Relaxed structures: MgZnRh4O8

One point defect at a time was put into MgZnRh4O8: O vacancy (next to 3 Rh and 1 Zn); Mg-on-Rh antisite. The perfect cell has 28 atoms. Its lattice was held, and the atoms relaxed.

MgZnRh4O8 (F-43m), relaxed in PBEsol (Quantum ESPRESSO):
{"group": "F-43m", "cell": {"a": 8.519}, "sites": [["Mg", "4b", 0, 0, 0.5], ["O", "16e", 0.1145, 0.1145, 0.8855], ["O", "16e", 0.1358, 0.1358, 0.3642], ["Rh", "16e", 0.1252, 0.1252, 0.1252], ["Zn", "4d", 0.25, 0.25, 0.75]]}

A neutral O vacancy (next to 3 Rh and 1 Zn) in MgZnRh4O8 (F-43m), 28-atom cell, relaxed in PBEsol (Quantum ESPRESSO):
27
Lattice="-4.2596 -4.2596 0 -4.2596 4.2596 0 0 0 -8.5192" pbc="T T T"
O -3.287 -3.261 -7.519
O -0.998 -0.973 -7.519
Rh -1.063 1.063 -7.45
O -5.406 -1.159 -7.369
O -3.101 1.147 -7.369
Rh -3.187 3.187 -7.431
Zn -2.404 -1.855 -6.21
O -1.127 1.127 -5.415
O -3.034 3.034 -5.417
Rh -5.216 -1.06 -5.321
Rh -3.199 0.957 -5.321
O -5.208 0.949 -5.221
Mg -4.225 4.225 -4.295
Rh -3.199 -1.061 -3.296
O -5.205 -0.973 -3.315
O -3.286 0.946 -3.315
Rh -5.323 1.063 -3.202
O -7.358 1.143 -3.114
O -5.403 3.099 -3.114
Zn -2.127 2.127 -2.121
O -3.102 -1.158 -1.203
O -5.421 1.161 -1.165
Rh -3.195 -3.184 -1.068
Rh -1.075 -1.065 -1.068
O -0.979 0.979 -0.978
O -3.289 3.289 -0.961
Mg -4.266 0.006 0

A neutral Mg-on-Rh antisite in MgZnRh4O8 (F-43m), 28-atom cell, relaxed in PBEsol (Quantum ESPRESSO):
28
Lattice="-4.2596 -4.2596 0 -4.2596 4.2596 0 0 0 -8.5192" pbc="T T T"
O -3.296 -3.296 -7.545
O -0.979 -0.979 -7.506
Rh -1.085 1.047 -7.47
Rh -3.213 3.175 -7.47
O -5.434 -1.174 -7.358
O -3.121 1.138 -7.369
Zn -2.115 -2.115 -6.376
O -1.161 1.158 -5.432
O -3.101 3.099 -5.432
Rh -5.326 -1.067 -5.326
Rh -3.193 1.067 -5.325
O -3.286 -0.973 -5.221
O -5.233 0.974 -5.221
Mg -0.004 -0.004 -4.272
O -5.219 -0.96 -3.287
O -3.266 0.994 -3.277
O -1.158 -1.158 -3.152
Rh -3.172 -1.047 -3.173
Rh -5.307 1.088 -3.173
O -3.09 -3.09 -3.1
Zn -6.347 -2.087 -2.086
O -3.144 -1.175 -1.161
O -5.434 1.115 -1.161
Rh -3.191 -3.191 -1.066
Mg -1.07 -1.07 -1.072
O -5.22 -3.252 -0.975
O -7.511 -0.961 -0.975
Mg -4.294 -0.034 -0.027
